Computed properties of Pb2CdS3 (Immm)

This crystal was derived from Pb2HgTe3 (Immm; itself made from PbTe by substitution) by replacing Te by S, then replacing Hg by Cd.

r2SCAN: meta-GGA DFT (VASP), gave the structure
HSE06: hybrid DFT (PySCF), at the r2SCAN geometry
PBEsol: plane-wave DFT (GPAW), relaxed for itself

Computing times, on virtual CPUs of a shared Intel Xeon server
Method | k-points | One run
r2SCAN (VASP) | 6×6×6 | not given
r2SCAN (GPAW) | 6×6×6 | 4.8 min on 8 CPUs
PBEsol (GPAW) | 6×6×6 | 3.6 min on 2 CPUs
LAK (VASP) | 6×6×6 | not given
HSE06 (PySCF) | 4×4×4 | not given
One run is the wall time to compute the 6-atom cell from scratch, at fixed geometry with those k-points, plus any analysis of its bands, orbitals and charges, which differs between methods.

The HSE06 k-mesh misses a band edge, which was reached by a step of 0.16 eV along the r2SCAN bands. Spin-orbit coupling is left out of the properties listed below, though the crystal holds Pb. The formation energy's elemental references include the S8 molecule.

The crystal is orthorhombic (Immm). Its primitive cell in POSCAR format:
Pb2CdS3
1.0
-4.0582 0 0
0 5.8962 0
2.0291 -2.9481 -6.154
S Cd Pb
3 1 2
Direct
0 0 0
0.6484 0.6484 0.2967
0.3516 0.3516 0.7033
0 0.5 0
0.6663 0.1663 0.3325
0.3337 0.8337 0.6675

Cd has 6 S at 2.73 to 2.95 Å; Pb has 6 S at 2.88 to 3.05 Å.

At 0 K, local-orbital LDA in the program CP2K finds a vibration that is very soft or unstable.

Method | Band gap (eV) | Formation energy (eV/atom) | Volume per atom (Å³) | Harmonic-mean hole mass (m_e)
r2SCAN | 0.90 | −0.669 | 24.54 | 0.30
HSE06 | 1.09 | n/a | n/a | n/a
PBEsol | 0.37 | −0.537 | 23.60 | 0.23

In r2SCAN the gap is indirect; the valence edge is mainly S p and Pb s; the conduction edge is mainly Cd s and Pb p.